Computed properties of GeSnMgO3 (P4mm)

This crystal was built from CdSnZnO3 (P4mm; itself made from SnO by substitution) by replacing Zn by Mg, then replacing Cd by Ge.

GPAW relaxed the cell in PBE, with GPAW's PBE PAW data sets, plane waves to 800 eV, Gaussian smearing of 0.1 eV. That geometry also served for rSCAN (VASP). A copy was also relaxed with the machine-learned potential MACE-MPA-0.

Computing times, on virtual CPUs of a shared server
Method | k-points | One run
PBE (GPAW) | 9×9×3 | 2.9 min on 4 CPUs
rSCAN (VASP) | 9×9×3 | not given
MACE-MPA-0 | n/a | under 1 s on 1 CPU
One run is the wall time to compute the 12-atom cell from scratch, at fixed geometry with those k-points, plus any analysis of its bands, orbitals and charges, which differs between methods.

An atom moved by 1.0 Å as the cell relaxed, so its bonds may not be those that it was built with. The cell's proportions changed by 40% as it relaxed. A machine-learned potential finds that this structure, once disturbed, distorts and gains at least 108 meV per atom.

data_GeSnMgO3
_symmetry_space_group_name_H-M 'P4mm'
_symmetry_Int_Tables_number 99
_cell_length_a 3.833
_cell_length_b 3.833
_cell_length_c 14.602
_cell_angle_alpha 90
_cell_angle_beta 90
_cell_angle_gamma 90
loop_
_atom_site_label
_atom_site_fract_x
_atom_site_fract_y
_atom_site_fract_z
O1 0 0.5 0.9945
O2 0 0.5 0.333
O3 0 0.5 0.6591
Mg1 0.5 0.5 0.6271
Mg2 0.5 0.5 0.9606
Ge1 0 0 0.397
Ge2 0 0 0.7219
Sn1 0 0 0.0702
Sn2 0.5 0.5 0.2501

Property | Method and value
Band gap (eV) | rSCAN gives 1.02
Formation energy (eV/atom) | PBE gives −1.507, MACE-MPA-0 gives −1.655
Volume per atom (Å³) | PBE gives 17.88, MACE-MPA-0 gives 17.44

Local-orbital PBE in the program CP2K has no result, as it failed a test of convergence.

At 0 K, MACE-MPA-0 finds it unstable, with imaginary vibration at the zone centre (down to 76i cm⁻¹).